Relaxed structures: RbLiPb2Cl6

In RbLiPb2Cl6, every Li atom was replaced by Na, K or Cu. Each began in the structure of RbLiPb2Cl6, and the atoms and the lattice relaxed within its symmetry.

RbLiPb2Cl6 (P4/mmm), unstable to distortion according to a learned potential, relaxed in LDA (GPAW):
{"group": "P4/mmm", "cell": {"a": 5.486, "c": 11.002}, "sites": [["Cl", "1a", 0, 0, 0], ["Cl", "1b", 0, 0, 0.5], ["Cl", "4i", 0, 0.5, 0.2557], ["Li", "1d", 0.5, 0.5, 0.5], ["Pb", "2g", 0, 0, 0.2513], ["Rb", "1c", 0.5, 0.5, 0]]}
